Relaxed structures from a DFT study of interstitial As in AlSb (F-43m)

They can include metastable forms and reference structures, such as a clean host or a free molecule. Learned potentials proposed many of the starting structures, and made any amorphous part.

A periodic cell (Al27AsSb27, charge -1), relaxed in DD-RSH-CAM:
55
Lattice="9.2372 0 -9.2372 0 9.2372 -9.2372 9.2372 9.2372 0" pbc="T T T"
Sb 13.917 13.868 -16.964
Sb 10.841 10.857 -16.896
Sb 16.896 16.928 -16.902
Al 9.24 12.303 -15.385
Al 12.339 15.341 -15.392
Al 15.399 18.457 -15.402
Sb 10.791 7.666 -13.911
Sb 7.706 10.745 -13.871
Sb 13.898 10.736 -13.9
Sb 10.78 13.785 -13.881
Sb 16.975 13.87 -13.923
Sb 13.917 16.902 -13.918
Al 12.357 12.269 -12.353
Al 9.264 9.203 -12.349
Al 6.162 12.265 -12.324
Al 15.404 15.344 -12.347
Al 9.412 15.448 -12.293
As 11.777 16.393 -11.771
Sb 7.745 13.79 -10.894
Sb 10.803 4.638 -10.803
Sb 7.705 7.671 -10.816
Sb 13.906 7.665 -10.793
Sb 10.807 10.739 -10.807
Sb 4.632 10.777 -10.762
Sb 16.893 10.857 -10.847
Sb 13.896 13.788 -10.786
Sb 9.848 16.504 -9.839
Al 12.313 15.449 -9.416
Al 9.252 6.16 -9.25
Al 6.183 9.213 -9.254
Al 12.347 9.202 -9.263
Al 9.271 12.307 -9.275
Al 6.257 15.345 -9.304
Al 15.391 12.302 -9.241
Al 9.089 0.312 -9.095
Sb 4.62 7.661 -7.761
Sb 10.897 13.794 -7.76
Sb 7.72 4.598 -7.718
Sb 10.817 7.67 -7.701
Sb 13.873 10.744 -7.71
Sb 7.739 10.757 -7.733
Al 9.309 15.35 -6.271
Al 6.182 6.136 -6.176
Al 3.107 9.199 -6.203
Al 9.259 9.211 -6.176
Al 6.198 12.291 -6.193
Al 12.323 12.262 -6.17
Sb 4.641 4.579 -4.646
Sb 7.766 7.66 -4.612
Sb 10.771 10.773 -4.627
Al 3.176 0.085 -3.162
Al 0.018 3.118 -3.116
Al 3.12 6.153 -3.123
Al 6.2 9.197 -3.108
Al 3.114 3.119 -0.014

A periodic cell (Al27AsSb27, net moment 1 μB), relaxed in DD-RSH-CAM:
55
Lattice="9.2372 0 -9.2372 0 9.2372 -9.2372 9.2372 9.2372 0" pbc="T T T"
Sb 13.912 13.844 -16.972
Sb 10.844 10.826 -16.915
Sb 16.881 16.934 -16.856
Al 6.154 9.248 -15.372
Al 9.245 12.299 -15.407
Al 12.359 15.359 -15.426
Sb 10.803 7.674 -13.89
Sb 13.889 10.739 -13.905
Sb 7.725 10.764 -13.865
Sb 10.821 13.783 -13.916
Sb 16.974 13.852 -13.92
Sb 13.92 16.9 -13.907
Al 9.368 15.406 -12.37
Al 9.268 9.21 -12.346
Al 6.188 12.297 -12.335
Al 12.361 12.265 -12.347
Al 15.436 15.358 -12.35
As 11.711 16.386 -11.718
Sb 16.879 10.858 -10.869
Sb 10.808 4.629 -10.803
Sb 7.725 7.676 -10.811
Sb 13.896 7.673 -10.797
Sb 10.82 10.732 -10.805
Sb 4.651 10.779 -10.778
Sb 7.754 13.826 -10.831
Sb 13.92 13.79 -10.811
Sb 9.843 16.494 -9.828
Al 12.342 15.366 -9.363
Al 9.26 6.148 -9.256
Al 6.192 9.212 -9.267
Al 12.355 9.205 -9.255
Al 9.298 12.295 -9.27
Al 6.224 15.377 -9.273
Al 15.398 12.304 -9.239
Al 9.011 0.32 -9.071
Sb 4.622 7.668 -7.769
Sb 7.724 4.599 -7.722
Sb 10.814 7.672 -7.716
Sb 7.737 10.764 -7.746
Sb 13.882 10.751 -7.71
Sb 10.874 13.791 -7.719
Al 6.181 6.134 -6.191
Al 3.106 9.192 -6.197
Al 9.262 9.217 -6.202
Al 6.197 12.285 -6.196
Al 12.348 12.26 -6.159
Al 9.304 15.363 -6.226
Sb 4.654 4.591 -4.646
Sb 7.753 7.681 -4.638
Sb 10.76 10.773 -4.642
Al 3.175 0.091 -3.19
Al 0.028 3.114 -3.113
Al 3.122 6.144 -3.117
Al 6.18 9.198 -3.116
Al 3.112 3.099 -0.031

A periodic cell (Al27AsSb27, charge -3), relaxed in DD-RSH-CAM:
55
Lattice="9.2372 0 -9.2372 0 9.2372 -9.2372 9.2372 9.2372 0" pbc="T T T"
Sb 13.904 13.889 -17.106
Sb 10.789 10.83 -16.892
Sb 16.93 16.974 -16.922
Al 15.28 12.372 -15.293
Al 12.462 15.251 -15.231
As 13.816 13.719 -13.87
Sb 17.09 13.872 -13.903
Sb 13.839 17.131 -13.85
Sb 10.743 7.729 -13.836
Sb 13.855 10.542 -13.829
Sb 7.701 10.804 -13.831
Sb 10.587 13.906 -13.77
Al 15.195 15.222 -12.487
Al 12.398 12.377 -12.4
Al 9.259 3.113 -12.318
Al 12.299 6.198 -12.288
Al 9.19 9.22 -12.25
Sb 7.58 7.599 -10.872
Sb 10.754 4.647 -10.751
Sb 10.785 10.792 -10.794
Sb 16.912 10.823 -10.772
Sb 10.764 16.975 -10.758
Sb 13.842 7.736 -10.735
Sb 4.621 10.797 -10.75
Sb 7.711 13.863 -10.732
Sb 13.79 13.87 -10.589
Al 12.322 3.114 -9.255
Al 6.206 9.221 -9.258
Al 9.235 0.061 -9.214
Al 6.134 3.112 -9.182
Al 3.048 6.18 -9.169
Al 9.219 6.248 -9.232
Al 12.252 9.23 -9.197
Al 9.229 12.271 -9.221
Sb 7.701 4.651 -7.692
Sb 4.612 7.734 -7.709
Sb 7.661 10.792 -7.659
Sb 13.831 10.8 -7.692
Sb 10.748 13.863 -7.704
Sb 10.848 7.619 -7.601
Al 0.046 6.179 -6.164
Al 6.158 6.202 -6.153
Al 3.058 9.197 -6.151
Al 9.257 9.231 -6.195
Al 6.152 0.081 -6.146
Al 3.067 3.115 -6.144
Al 9.201 3.127 -6.118
Sb 4.614 4.662 -4.6
Sb 7.708 7.742 -4.611
Sb 10.758 10.801 -4.616
Al 3.067 0.078 -3.064
Al 6.156 3.112 -3.054
Al 9.152 6.194 -3.037
Al 6.167 9.194 -3.043
Al 6.173 6.186 -0.046

A periodic cell (Al27AsSb27, charge -2, net moment 1 μB), relaxed in DD-RSH-CAM:
55
Lattice="9.2372 0 -9.2372 0 9.2372 -9.2372 9.2372 9.2372 0" pbc="T T T"
Sb 13.89 13.889 -17.054
Sb 10.792 10.809 -16.895
Sb 16.924 16.976 -16.917
Al 15.284 12.312 -15.304
Al 12.457 15.343 -15.248
As 13.814 13.821 -13.87
Sb 17.024 13.867 -13.884
Sb 10.734 7.701 -13.831
Sb 13.853 10.54 -13.833
Sb 7.714 10.814 -13.829
Sb 10.657 13.893 -13.793
Sb 13.839 17.197 -13.847
Al 15.201 15.311 -12.467
Al 12.4 12.313 -12.386
Al 9.236 3.108 -12.308
Al 12.298 6.178 -12.289
Al 9.197 9.226 -12.261
Sb 7.599 7.625 -10.853
Sb 10.776 10.793 -10.782
Sb 16.91 10.8 -10.775
Sb 10.772 16.98 -10.76
Sb 10.749 4.642 -10.748
Sb 13.834 7.71 -10.729
Sb 4.622 10.81 -10.738
Sb 7.704 13.867 -10.749
Sb 13.805 13.867 -10.636
Al 6.191 9.225 -9.253
Al 9.234 0.046 -9.214
Al 6.146 3.104 -9.2
Al 12.314 3.109 -9.239
Al 3.042 6.171 -9.19
Al 9.218 6.239 -9.23
Al 12.264 9.237 -9.202
Al 9.226 12.288 -9.222
Sb 7.707 4.641 -7.692
Sb 4.62 7.705 -7.713
Sb 7.668 10.79 -7.672
Sb 13.832 10.811 -7.705
Sb 10.751 13.866 -7.694
Sb 10.826 7.647 -7.62
Al 6.164 0.111 -6.157
Al 0.013 6.167 -6.167
Al 6.16 6.178 -6.153
Al 3.05 9.163 -6.16
Al 9.246 9.236 -6.182
Al 3.067 3.107 -6.145
Al 9.223 3.114 -6.127
Sb 4.611 4.649 -4.602
Sb 7.721 7.704 -4.613
Sb 10.739 10.816 -4.617
Al 3.052 0.113 -3.051
Al 6.154 3.105 -3.059
Al 9.197 6.179 -3.031
Al 6.176 9.159 -3.038
Al 6.182 6.179 -0.025

A periodic cell (Al27AsSb27, atomic moments summing to 0.4 μB), relaxed in r2SCAN+rVV10:
55
Lattice="9.2372 0 -9.2372 0 9.2372 -9.2372 9.2372 9.2372 0" pbc="T T T"
Al 15.338 15.365 -18.407
Sb 16.995 16.933 -17.002
Sb 10.756 10.747 -16.919
Sb 13.766 13.792 -16.908
Al 12.283 9.205 -15.369
Al 9.234 12.305 -15.399
Al 15.35 12.3 -15.354
Al 18.404 15.363 -15.351
Al 12.287 15.386 -15.269
Sb 14.796 16.497 -14.801
Sb 10.729 7.67 -13.839
Sb 13.817 10.742 -13.825
Sb 7.747 10.848 -13.771
Sb 10.715 13.785 -13.821
Sb 16.894 13.809 -13.776
As 12.916 16.387 -12.908
Al 12.275 6.15 -12.281
Al 9.213 9.197 -12.276
Al 15.365 9.212 -12.288
Al 12.278 12.267 -12.276
Al 9.202 15.362 -12.279
Al 15.264 15.394 -12.275
Sb 10.744 4.593 -10.756
Sb 7.639 7.668 -10.765
Sb 4.627 10.769 -10.755
Sb 16.91 10.761 -10.768
Sb 13.833 7.672 -10.741
Sb 10.74 10.739 -10.725
Sb 13.824 13.782 -10.715
Sb 7.662 13.852 -10.716
Sb 10.714 16.903 -10.713
Al 9.217 6.134 -9.205
Al 6.138 9.214 -9.2
Al 12.291 9.195 -9.199
Al 3.043 12.268 -9.234
Al 9.201 12.291 -9.196
Al 15.39 12.296 -9.227
Al 12.279 15.354 -9.21
Sb 7.668 4.601 -7.674
Sb 4.579 7.673 -7.684
Sb 7.658 10.764 -7.654
Sb 13.78 10.84 -7.725
Sb 10.722 13.851 -7.66
Sb 10.768 7.675 -7.628
Al 6.354 0.324 -6.335
Al 3.046 3.107 -6.13
Al 6.133 6.152 -6.14
Al 9.201 9.215 -6.127
Sb 4.589 4.63 -4.59
Sb 7.671 7.674 -4.583
Sb 10.753 10.776 -4.628
Al 9.222 12.278 -3.061
Al 2.974 0.088 -2.98
Al 6.131 3.11 -3.045
Al 9.237 9.249 -0.019
